Relaxed structures: Co4HfZrGe4

In Co4HfZrGe4, every Zr atom was replaced by Ti or Ta. Each began in the structure of Co4HfZrGe4, and the atoms and the lattice relaxed within its symmetry.

Co4HfZrGe4 (Cmmm), relaxed in PBEsol (VASP):
{"group": "Cmmm", "cell": {"a": 5.329, "b": 9.923, "c": 5.328}, "sites": [["Co", "8m", 0.25, 0.25, 0.2495], ["Ge", "4i", 0, 0.379, 0], ["Ge", "4j", 0, 0.1214, 0.5], ["Hf", "2a", 0, 0, 0], ["Zr", "2c", 0, 0.5, 0.5]]}

Co4HfZrGe4 (Cmmm), relaxed in PBE (GPAW):
{"group": "Cmmm", "cell": {"a": 5.406, "b": 10.055, "c": 5.405}, "sites": [["Co", "8m", 0.25, 0.25, 0.2495], ["Ge", "4i", 0, 0.3788, 0], ["Ge", "4j", 0, 0.1215, 0.5], ["Hf", "2a", 0, 0, 0], ["Zr", "2c", 0, 0.5, 0.5]]}

Co4HfZrGe4 (Cmmm), relaxed in r2SCAN (GPAW):
{"group": "Cmmm", "cell": {"a": 5.365, "b": 9.959, "c": 5.365}, "sites": [["Co", "8m", 0.25, 0.25, 0.2494], ["Ge", "4i", 0, 0.3783, 0], ["Ge", "4j", 0, 0.1221, 0.5], ["Hf", "2a", 0, 0, 0], ["Zr", "2c", 0, 0.5, 0.5]]}

Co4HfTiGe4 (Cmmm), relaxed in PBE (GPAW):
{"group": "Cmmm", "cell": {"a": 5.348, "b": 10.074, "c": 5.348}, "sites": [["Co", "8m", 0.25, 0.25, 0.2506], ["Ge", "4i", 0, 0.3799, 0], ["Ge", "4j", 0, 0.1199, 0.5], ["Hf", "2a", 0, 0, 0], ["Ti", "2c", 0, 0.5, 0.5]]}

Co4HfTiGe4 (Cmmm), relaxed in r2SCAN (GPAW):
{"group": "Cmmm", "cell": {"a": 5.303, "b": 9.968, "c": 5.303}, "sites": [["Co", "8m", 0.25, 0.25, 0.2506], ["Ge", "4i", 0, 0.3795, 0], ["Ge", "4j", 0, 0.1203, 0.5], ["Hf", "2a", 0, 0, 0], ["Ti", "2c", 0, 0.5, 0.5]]}

Co4HfTaGe4 (Cmmm), relaxed in PBE (GPAW):
{"group": "Cmmm", "cell": {"a": 5.324, "b": 10.098, "c": 5.324}, "sites": [["Co", "8m", 0.25, 0.25, 0.2522], ["Ge", "4i", 0, 0.3798, 0], ["Ge", "4j", 0, 0.1191, 0.5], ["Hf", "2a", 0, 0, 0], ["Ta", "2c", 0, 0.5, 0.5]]}

Co4HfTaGe4 (Cmmm), relaxed in r2SCAN (GPAW):
{"group": "Cmmm", "cell": {"a": 5.277, "b": 10.004, "c": 5.278}, "sites": [["Co", "8m", 0.25, 0.25, 0.2523], ["Ge", "4i", 0, 0.3794, 0], ["Ge", "4j", 0, 0.1194, 0.5], ["Hf", "2a", 0, 0, 0], ["Ta", "2c", 0, 0.5, 0.5]]}
